Monoclinic Sr3CaSn2O8 from first principles

Sr3CaSn2O8 was modelled from Ca2SnO4 (Pbam) by replacing 75% of the Ca by Sr in an ordered pattern.

Our DFT code relaxed the cell in r2SCAN, with our DFT code's soft PAW datasets, plane waves to 500 eV, Gaussian smearing of 0.02 eV. That geometry also served for G0W0@HSE06 (VASP). A copy was also relaxed with PBEsol (our DFT code).

Computing times, on virtual CPUs of a shared AMD EPYC server
Method | k-points | One run
r2SCAN (our DFT code) | 4×3×7 | 90 s on 1 CPU
PBEsol (our DFT code) | 4×3×7 | 59 s on 1 CPU
r2SCAN+D3(BJ)-ATM (our DFT code) | 4×3×7 | 47 s on 1 CPU
HSE06 (our DFT code) | 3×2×5 | 2.1 min on 1 CPU
G0W0@HSE06 (VASP) | 2×1×4 | not given
evGW0@r2SCAN (VASP) | 2×1×4 | not given
One run is the wall time to compute the 14-atom cell from scratch, at fixed geometry with those k-points, plus any analysis of its bands, orbitals and charges, which differs between methods. Semilocal runs correct the energies, forces and stresses of HSE06 (our DFT code) for a coarse k-mesh, and a single run's time leaves them out.

The G0W0@HSE06 gap is rough, as its basis and k-mesh aren't fully converged.

The crystal is monoclinic (Pm). Its primitive cell in POSCAR format:
Sr3CaSn2O8
1.0
6.0065 0.0184 0
0.0311 10.0243 0
0 0 3.3415
O Sr Ca Sn
8 3 1 2
Direct
0.2188 0.0435 0
0.7848 0.9433 0
0.7151 0.4565 0
0.282 0.5524 0
0.1471 0.813 0.5
0.873 0.1821 0.5
0.6165 0.6938 0.5
0.3726 0.3167 0.5
0.0684 0.322 0
0.9259 0.6851 0
0.5688 0.1752 0
0.4262 0.8158 0
0.004 0.996 0.5
0.4966 0.5045 0.5

At 0 K, r2SCAN finds no imaginary vibration at the zone centre. Its r2SCAN energy of mixing from Ca2SnO4 and Sr2SnO4 in the Pbam structure is +7 meV/atom.

Property | Method and value
Band gap (eV) | r2SCAN gives 3.19, G0W0@HSE06 gives 4.88, PBEsol gives 2.59
Formation energy (eV/atom) | r2SCAN gives −2.633, PBEsol gives −2.488
Volume per atom (Å³) | r2SCAN gives 14.37, PBEsol gives 14.22
Mean static permittivity | r2SCAN gives 11.8, PBEsol gives 12.7
Bulk modulus (GPa) | PBEsol gives 115

In r2SCAN the gap is indirect; the valence edge is mainly O p. The self-consistent evGW0@r2SCAN in the program VASP gives a band gap of 4.57 eV.